Relaxed structures: GaBi

One point defect at a time was put into GaBi: Bi vacancy; Bi interstitial; O interstitial. The perfect cell has 32 atoms. Its lattice was held, and the atoms relaxed.

A neutral Bi vacancy in GaBi (F-43m), 32-atom cell, relaxed in PBEsol (VASP):
{"group": "I-43m", "cell": {"a": 12.665}, "sites": [["Bi", "6b", 0, 0, 0.5], ["Bi", "24g", 0.006, 0.2407, 0.2407], ["Ga", "8c", 0.0861, 0.0861, 0.0861], ["Ga", "24g", 0.1278, 0.1278, 0.6287]]}

A neutral Bi interstitial in GaBi (F-43m), 32-atom cell, relaxed in PBEsol (VASP):
33
Lattice="-6.3324 -6.3324 6.3324 -6.3324 6.3324 -6.3324 -6.3324 -6.3324 -6.3324" pbc="T T T"
Ga -11.186 -1.422 -10.999
Bi -12.542 -3.207 -9.378
Bi -9.575 0.098 -9.391
Ga -14.421 -1.763 -8.003
Ga -8.092 -1.754 -8.048
Ga -11.143 -4.778 -7.59
Ga -17.583 -4.925 -7.451
Ga -11.097 1.561 -7.546
Bi -12.836 -0.178 -6.356
Bi -6.582 -0.129 -6.379
Bi -6.739 5.919 -6.361
Bi -15.854 -3.196 -6.157
Bi -9.415 -3.23 -6.154
Bi -9.465 3.193 -6.016
Ga -14.166 -4.902 -4.76
Ga -10.985 -1.47 -4.756
Ga -4.895 -1.508 -4.76
Ga -7.748 -4.861 -4.667
Ga -11.131 -7.814 -4.583
Ga -7.808 1.528 -4.583
Bi -12.369 -3.407 -3.262
Bi -3.4 0.289 -3.262
Bi -6.228 -3.249 -3.058
Bi -12.531 -9.58 -3.003
Bi -9.533 -6.217 -3.045
Ga -12.935 -0.277 -3.035
Bi -9.574 0.127 -3.003
Bi -15.252 -2.594 -2.615
Ga -8.079 -1.766 -1.716
Ga -11.104 -4.818 -1.258
Bi -6.455 -0.256 -0.046
Bi -9.556 -3.089 0.178
Ga -7.796 -4.66 1.576

A neutral O interstitial in GaBi (F-43m), 32-atom cell, relaxed in PBEsol (VASP):
{"group": "R3m", "cell": {"a": 17.911, "c": 10.968}, "sites": [["Bi", "3a", 0, 0, 0.0159], ["Bi", "9b", 0.0188, 0.5094, 0.0109], ["Bi", "9b", 0.0823, 0.1646, 0.6706], ["Bi", "9b", 0.1845, 0.0922, 0.3249], ["Bi", "18c", 0.0004, 0.2514, 0.991], ["Ga", "3a", 0, 0, 0.7666], ["Ga", "9b", 0.0104, 0.5052, 0.7613], ["Ga", "9b", 0.0621, 0.1242, 0.4267], ["Ga", "9b", 0.1731, 0.0866, 0.0768], ["Ga", "18c", 0.0854, 0.4143, 0.4066], ["O", "3a", 0, 0, 0.4505]]}
